Relaxed structures: HfZrTi2Ge4Si4

A uniaxial stress strained HfZrTi2Ge4Si4 along [010]. Positive strain is tensile. Indices refer to the conventional cell of the ordered crystal (C222). The atoms and the rest of the lattice relaxed, so that the only stress is the imposed one.

HfZrTi2Ge4Si4 (C222), -1.5% uniaxial strain along [010], relaxed in r2SCAN (VASP):
{"group": "C222", "cell": {"a": 8.658, "b": 8.716, "c": 5.057}, "sites": [["Ge", "4e", 0.1616, 0, 0], ["Ge", "4f", 0.1633, 0.5, 0.5], ["Hf", "2d", 0, 0, 0.5], ["Si", "8l", 0.0919, 0.2492, 0.7488], ["Ti", "4k", 0.25, 0.25, 0.2502], ["Zr", "2b", 0, 0.5, 0]]}

HfZrTi2Ge4Si4 (C222), -1.5% uniaxial strain along [010], relaxed in PBEsol (GPAW):
{"group": "C222", "cell": {"a": 8.572, "b": 8.699, "c": 5.028}, "sites": [["Ge", "4e", 0.1634, 0, 0], ["Ge", "4f", 0.164, 0.5, 0.5], ["Hf", "2d", 0, 0, 0.5], ["Si", "8l", 0.0894, 0.2496, 0.7496], ["Ti", "4k", 0.25, 0.25, 0.2502], ["Zr", "2b", 0, 0.5, 0]]}

HfZrTi2Ge4Si4 (C222), -0.75% uniaxial strain along [010], relaxed in r2SCAN (VASP):
{"group": "C222", "cell": {"a": 8.652, "b": 8.782, "c": 5.044}, "sites": [["Ge", "4e", 0.1612, 0, 0], ["Ge", "4f", 0.163, 0.5, 0.5], ["Hf", "2d", 0, 0, 0.5], ["Si", "8l", 0.0922, 0.2492, 0.7489], ["Ti", "4k", 0.25, 0.25, 0.2502], ["Zr", "2b", 0, 0.5, 0]]}

HfZrTi2Ge4Si4 (C222), -0.75% uniaxial strain along [010], relaxed in PBEsol (GPAW):
{"group": "C222", "cell": {"a": 8.568, "b": 8.765, "c": 5.015}, "sites": [["Ge", "4e", 0.1631, 0, 0], ["Ge", "4f", 0.1637, 0.5, 0.5], ["Hf", "2d", 0, 0, 0.5], ["Si", "8l", 0.0896, 0.2496, 0.7496], ["Ti", "4k", 0.25, 0.25, 0.2501], ["Zr", "2b", 0, 0.5, 0]]}

HfZrTi2Ge4Si4 (C222), +0.75% uniaxial strain along [010], relaxed in r2SCAN (VASP):
{"group": "C222", "cell": {"a": 8.641, "b": 8.915, "c": 5.022}, "sites": [["Ge", "4e", 0.1607, 0, 0], ["Ge", "4f", 0.1623, 0.5, 0.5], ["Hf", "2d", 0, 0, 0.5], ["Si", "8l", 0.0929, 0.2491, 0.749], ["Ti", "4k", 0.25, 0.25, 0.2502], ["Zr", "2b", 0, 0.5, 0]]}

HfZrTi2Ge4Si4 (C222), +0.75% uniaxial strain along [010], relaxed in PBEsol (GPAW):
{"group": "C222", "cell": {"a": 8.558, "b": 8.898, "c": 4.993}, "sites": [["Ge", "4e", 0.1626, 0, 0], ["Ge", "4f", 0.1632, 0.5, 0.5], ["Hf", "2d", 0, 0, 0.5], ["Si", "8l", 0.0902, 0.2495, 0.7496], ["Ti", "4k", 0.25, 0.25, 0.2501], ["Zr", "2b", 0, 0.5, 0]]}

HfZrTi2Ge4Si4 (C222), +1.5% uniaxial strain along [010], relaxed in r2SCAN (VASP):
{"group": "C222", "cell": {"a": 8.635, "b": 8.981, "c": 5.014}, "sites": [["Ge", "4e", 0.1606, 0, 0], ["Ge", "4f", 0.1622, 0.5, 0.5], ["Hf", "2d", 0, 0, 0.5], ["Si", "8l", 0.0929, 0.249, 0.749], ["Ti", "4k", 0.25, 0.25, 0.2502], ["Zr", "2b", 0, 0.5, 0]]}

HfZrTi2Ge4Si4 (C222), +1.5% uniaxial strain along [010], relaxed in PBEsol (GPAW):
{"group": "C222", "cell": {"a": 8.552, "b": 8.964, "c": 4.985}, "sites": [["Ge", "4e", 0.1625, 0, 0], ["Ge", "4f", 0.163, 0.5, 0.5], ["Hf", "2d", 0, 0, 0.5], ["Si", "8l", 0.0902, 0.2494, 0.7496], ["Ti", "4k", 0.25, 0.25, 0.2501], ["Zr", "2b", 0, 0.5, 0]]}

HfZrTi2Ge4Si4 (C222), +1.5% uniaxial strain along [010], other dimensions held, relaxed in r2SCAN (VASP):
{"group": "C222", "cell": {"a": 8.647, "b": 8.981, "c": 5.032}, "sites": [["Ge", "4e", 0.1605, 0, 0], ["Ge", "4f", 0.1621, 0.5, 0.5], ["Hf", "2d", 0, 0, 0.5], ["Si", "8l", 0.0929, 0.249, 0.749], ["Ti", "4k", 0.25, 0.25, 0.2502], ["Zr", "2b", 0, 0.5, 0]]}

HfZrTi2Ge4Si4 (C222), +1.5% uniaxial strain along [010], other dimensions held, relaxed in PBEsol (GPAW):
{"group": "C222", "cell": {"a": 8.563, "b": 8.964, "c": 5.003}, "sites": [["Ge", "4e", 0.1624, 0, 0], ["Ge", "4f", 0.163, 0.5, 0.5], ["Hf", "2d", 0, 0, 0.5], ["Si", "8l", 0.0902, 0.2494, 0.7496], ["Ti", "4k", 0.25, 0.25, 0.2501], ["Zr", "2b", 0, 0.5, 0]]}
